Relaxed structures: Mg6IrPd2

Films of Mg6IrPd2 were cut with (0001) or (10-10) faces. Each has the bulk's composition, and bare surfaces. Indices refer to the conventional cell of the ordered crystal (P-3m1). The in-plane lattice was held at the bulk's, and all atoms relaxed.

Mg6IrPd2 (P-3m1), relaxed in r2SCAN+SOC (our DFT code):
{"group": "P-3m1", "cell": {"a": 4.559, "c": 8.562}, "sites": [["Ir", "1a", 0, 0, 0], ["Mg", "2c", 0, 0, 0.299], ["Mg", "2d", "1/3", "2/3", 0.5625], ["Mg", "2d", "1/3", "2/3", 0.9145], ["Pd", "2d", "1/3", "2/3", 0.2396]]}

Mg6IrPd2 (P-3m1), relaxed in SCAN+rVV10 (VASP):
{"group": "P-3m1", "cell": {"a": 4.519, "c": 8.5}, "sites": [["Ir", "1a", 0, 0, 0], ["Mg", "2c", 0, 0, 0.2965], ["Mg", "2d", "1/3", "2/3", 0.5657], ["Mg", "2d", "1/3", "2/3", 0.917], ["Pd", "2d", "1/3", "2/3", 0.2445]]}

The (0001) surface of Mg6IrPd2 (P-3m1), 8.5 Å film, relaxed in r2SCAN (our DFT code):
9
Lattice="4.5575 0 0 -2.2788 3.9469 0 0 0 20.4714" pbc="T T F"
Mg 0 2.631 6.594
Mg 0 0 7.713
Pd 2.279 1.316 8.087
Mg 0 2.631 9.562
Ir 0 0 10.236
Mg 2.279 1.316 10.909
Pd 0 2.631 12.385
Mg 0 0 12.758
Mg 2.279 1.316 13.878

The (0001) surface of Mg6IrPd2 (P-3m1), 8.5 Å film, relaxed in PBEsol (our DFT code):
9
Lattice="4.5439 0 0 -2.272 3.9352 0 0 0 20.4714" pbc="T T F"
Mg 0 2.623 6.59
Mg 0 0 7.709
Pd 2.272 1.312 8.126
Mg 0 2.623 9.553
Ir 0 0 10.236
Mg 2.272 1.312 10.919
Pd 0 2.623 12.345
Mg 0 0 12.763
Mg 2.272 1.312 13.882

The (0001) surface of Mg6IrPd2 (P-3m1), 8.5 Å film, relaxed in r2SCAN+SOC (our DFT code):
9
Lattice="4.5595 0 0 -2.2797 3.9486 0 0 0 20.4714" pbc="T T F"
Mg 0 2.632 6.593
Mg 0 0 7.71
Pd 2.28 1.316 8.093
Mg 0 2.632 9.561
Ir 0 0 10.236
Mg 2.28 1.316 10.911
Pd 0 2.632 12.379
Mg 0 0 12.761
Mg 2.28 1.316 13.879

The (0001) surface of Mg6IrPd2 (P-3m1), 8.5 Å film, relaxed in SCAN+rVV10 (VASP):
9
Lattice="4.5181 0 0 -2.259 3.9128 0 0 0 20.4714" pbc="T T F"
Mg 0 2.609 6.621
Mg 0 0 7.74
Pd 2.259 1.304 8.098
Mg 0 2.609 9.573
Ir 0 0 10.236
Mg 2.259 1.304 10.898
Pd 0 2.609 12.374
Mg 0 0 12.731
Mg 2.259 1.304 13.85

The (10-10) surface of Mg6IrPd2 (P-3m1), 7.9 Å film, relaxed in r2SCAN (our DFT code):
18
Lattice="4.5575 0 0 0 8.5659 0 0 0 19.5587" pbc="T T F"
Mg 0 4.409 6.138
Mg 0 7.745 6.742
Pd 0 1.848 6.915
Mg 2.279 2.74 7.436
Mg 2.279 6.048 7.725
Ir 2.279 0.113 7.821
Mg 0 3.701 9.072
Mg 0 0.724 9.259
Pd 0 6.419 9.322
Pd 2.279 2.147 10.237
Mg 2.279 7.842 10.3
Mg 2.279 4.865 10.487
Ir 0 8.453 11.738
Mg 0 2.517 11.833
Mg 0 5.826 12.123
Pd 2.279 6.718 12.643
Mg 2.279 0.821 12.817
Mg 2.279 4.156 13.42

The (10-10) surface of Mg6IrPd2 (P-3m1), 7.9 Å film, relaxed in PBEsol (our DFT code):
18
Lattice="4.5439 0 0 0 8.5427 0 0 0 19.5587" pbc="T T F"
Mg 0 4.408 6.124
Mg 0 7.739 6.744
Pd 0 1.844 6.953
Mg 2.272 2.8 7.388
Mg 2.272 6.072 7.738
Ir 2.272 0.178 7.816
Mg 0 3.685 9.072
Mg 0 0.712 9.279
Pd 0 6.397 9.368
Pd 2.272 2.146 10.191
Mg 2.272 7.831 10.28
Mg 2.272 4.858 10.487
Ir 0 8.365 11.743
Mg 0 2.471 11.82
Mg 0 5.743 12.171
Pd 2.272 6.699 12.606
Mg 2.272 0.804 12.814
Mg 2.272 4.135 13.435

The (10-10) surface of Mg6IrPd2 (P-3m1), 7.9 Å film, relaxed in r2SCAN+SOC (our DFT code):
18
Lattice="4.5595 0 0 0 8.5619 0 0 0 19.5587" pbc="T T F"
Mg 0 4.412 6.144
Mg 0 7.745 6.739
Pd 0 1.848 6.923
Mg 2.28 2.754 7.433
Mg 2.28 6.052 7.724
Ir 2.28 0.126 7.816
Mg 0 3.698 9.075
Mg 0 0.724 9.263
Pd 0 6.419 9.325
Pd 2.28 2.143 10.234
Mg 2.28 7.838 10.295
Mg 2.28 4.864 10.483
Ir 0 8.436 11.743
Mg 0 2.51 11.834
Mg 0 5.808 12.126
Pd 2.28 6.714 12.636
Mg 2.28 0.817 12.819
Mg 2.28 4.15 13.415

The (10-10) surface of Mg6IrPd2 (P-3m1), 7.9 Å film, relaxed in SCAN+rVV10 (VASP):
18
Lattice="4.5181 0 0 0 8.5001 0 0 0 19.5587" pbc="T T F"
Mg 0 4.341 6.118
Mg 0 7.688 6.756
Pd 0 1.837 6.903
Mg 2.259 2.665 7.486
Ir 2.259 0.088 7.841
Mg 2.259 5.987 7.768
Mg 0 3.67 9.06
Mg 0 0.718 9.24
Pd 0 6.358 9.311
Pd 2.259 2.142 10.247
Mg 2.259 7.782 10.319
Mg 2.259 4.83 10.499
Ir 0 8.412 11.718
Mg 0 2.513 11.791
Mg 0 5.835 12.072
Pd 2.259 6.664 12.656
Mg 2.259 0.812 12.803
Mg 2.259 4.159 13.441
